Sr2Mg2SiGe (Ima2)

Sr2Mg2SiGe was derived from Sr2Mg2SiGe (P4mm) by rearranging the Si and Ge atoms into a pattern of space group Ima2.

Method
Our DFT code relaxed the cell in r2SCAN, with our DFT code's soft PAW datasets, plane waves to 500 eV, Gaussian smearing of 0.1 eV. A copy was also relaxed with PBEsol (our DFT code) and the machine-learned potential PET-OMAD-S.

Computing times, on virtual CPUs of a shared AMD EPYC server
Method | k-points | One run
r2SCAN (our DFT code) | 4×4×4 | 2.2 min on 2 CPUs
r2SCAN (VASP) | 4×4×4 | not given
PBEsol (our DFT code) | 4×4×4 | 2.3 min on 2 CPUs
TM (VASP) | 4×4×4 | not given
r2SCAN+SOC (our DFT code) | 4×4×4 | 2 min on 6 CPUs
HSE06 (our DFT code) | 4×4×4 | 1.8 min on 12 CPUs
PET-OMAD-S | n/a | under 1 s on 1 CPU
One run is the wall time to compute the 24-atom cell from scratch, at fixed geometry with those k-points, plus any analysis of its bands, orbitals and charges, which differs between methods.

The density of states is a broadened average over interpolated bands, and can be 20% or more from the value at the Fermi level itself. The k-mesh alone can make changes of about 3% in the density of states, so its trend here is hardly resolved.

Structure
data_Sr2Mg2SiGe
_symmetry_space_group_name_H-M 'Ima2'
_symmetry_Int_Tables_number 46
_cell_length_a 9.089
_cell_length_b 9.089
_cell_length_c 15.106
_cell_angle_alpha 90
_cell_angle_beta 90
_cell_angle_gamma 90
loop_
_atom_site_label
_atom_site_fract_x
_atom_site_fract_y
_atom_site_fract_z
Mg1 0.0006 0.2505 0.4193
Mg2 0.25 0.4994 0.4192
Mg3 0.25 0.0006 0.4194
Si1 0 0 0.8112
Ge1 0 0 0.3093
Si2 0.25 0.2501 0.0274
Ge2 0.25 0.7499 0.0292
Sr1 0.25 0.2505 0.2487
Sr2 0.25 0.7495 0.2494
Sr3 0 0 0.0894
Sr4 0 0 0.5896

Properties
Property | Method and value
Formation energy (eV/atom) | r2SCAN gives −0.560, PBEsol gives −0.502, PET-OMAD-S gives −0.503
Volume per atom (Å³) | r2SCAN gives 26.00, PBEsol gives 25.36, PET-OMAD-S gives 25.28
Bulk modulus (GPa) | PBEsol gives 44, PET-OMAD-S gives 41
Density of states within 0.4 eV of E_F (states/eV per atom) | r2SCAN gives 0.08, PBEsol gives 0.17

It has no band gap in r2SCAN, and the states at the Fermi level are mainly Ge p and Si p.

Stability
At 0 K, PBEsol finds no imaginary vibration at the zone centre.